Orthorhombic Hf2Zr2CN3 from first principles

This crystal was derived from Hf4CN3 (Cmmm; itself made from HfN by substitution) by replacing 50% of the Hf by Zr in an ordered pattern.

The geometry is from PBE (VASP, 520 eV cutoff) under symmetry constraints. Values from the machine-learned potential PET-OMAD-S and r2SCAN (our DFT code) follow a separate relaxation.

Computing times, on virtual CPUs of a shared Intel Xeon (Granite Rapids) server
Method | k-points | One run
PBE (VASP) | 8×8×12 | not given
r2SCAN (our DFT code) | 8×8×12 | 97 s on 2 CPUs
PET-OMAD-S | n/a | under 1 s on 1 CPU
One run is the wall time to compute the 8-atom cell from scratch, at fixed geometry with those k-points, plus any analysis of its bands, orbitals and charges, which differs between methods.

The density of states is a broadened average over interpolated bands, and can be 20% or more from the value at the Fermi level itself. The formation energy's elemental references include diamond-cubic C.

Property | Method and value
Formation energy (eV/atom) | PBE gives −1.604, PET-OMAD-S gives −1.763, r2SCAN gives −1.762
Volume per atom (Å³) | PBE gives 12.13, PET-OMAD-S gives 11.79, r2SCAN gives 12.07
Bulk modulus (GPa) | PET-OMAD-S gives 241
Density of states within 0.4 eV of E_F (states/eV per atom) | PBE gives 0.28, r2SCAN gives 0.27

It has no band gap in PBE, and the states at the Fermi level are mainly Zr d and Hf d.

At 0 K, PET-OMAD-S finds no imaginary vibration in a supercell of 16 atoms. Its PBE energy of mixing from Hf4CN3 and Zr4CN3 in the Cmmm structure is −3 meV/atom.

The crystal is orthorhombic (Cmmm). Its primitive cell in extended XYZ format, in Å:
8
Lattice="5.6286 -0.0012 0 -1.8744 5.3074 0 0 0 3.2493" pbc="T T T"
C 0 0 0
N 1.877 2.653 0
N -0.937 2.654 1.625
N 2.814 -0.001 1.625
Zr -0.015 3.992 0
Zr 3.769 1.315 0
Hf 2.828 3.997 1.625
Hf 0.926 1.309 1.625